Computed properties of YScIn2N4 (Pmmm)

The starting structure is that of ScN (Fm-3m), with 1/2 of the Sc replaced by In and 1/4 of the Sc replaced by Y in one ordered arrangement.

Method
We optimised the atoms and lattice with plane-wave PBEsol in VASP, keeping the symmetry. For comparison we relaxed it with the machine-learned potential PET-MAD-S 1.6.

Computing times, on virtual CPUs of a shared server
Method | k-points | One run
PBEsol (VASP) | 8×6×4 | 2.1 min on 1 CPU
TPSS (VASP) | 8×6×4 | 5.4 min on 1 CPU
PET-MAD-S 1.6 | n/a | under 1 s on 1 CPU
One run is the wall time to compute the 8-atom cell from scratch, at fixed geometry with those k-points, plus any analysis of its bands, orbitals and charges, which differs between methods.

Structure
The crystal is orthorhombic (Pmmm). Its primitive cell in extended XYZ format, in Å:
8
Lattice="0 3.2849 0 0 0 4.7047 6.5846 0 0" pbc="T T T"
N 0 0 2.352
N 4.848 1.642 0
N 3.292 0 2.352
N 1.737 1.642 0
Sc 3.292 0 0
Y 0 0 0
In 4.906 1.642 2.352
In 1.679 1.642 2.352

Y has 6 N at 2.35 to 2.39 Å; Sc has 6 N at 2.26 to 2.35 Å; In has 6 N at 2.30 to 2.35 Å.

Properties
Property | PBEsol | PET-MAD-S 1.6
Band gap (eV) | 0.02 | n/a
Formation energy (eV/atom) | −0.867 | −0.997
Volume per atom (Å³) | 12.72 | 12.84
Bulk modulus (GPa) | 174 | 185
Shear modulus (GPa) | 113 | 115
Debye temperature from elasticity (K) | 575 | 580
Highest TO phonon at Γ (cm⁻¹) | 566 | 585

The PBEsol gap is so narrow that the bands may be crossed or inverted.

Stability
At 0 K, PBEsol finds no imaginary vibration at the zone centre.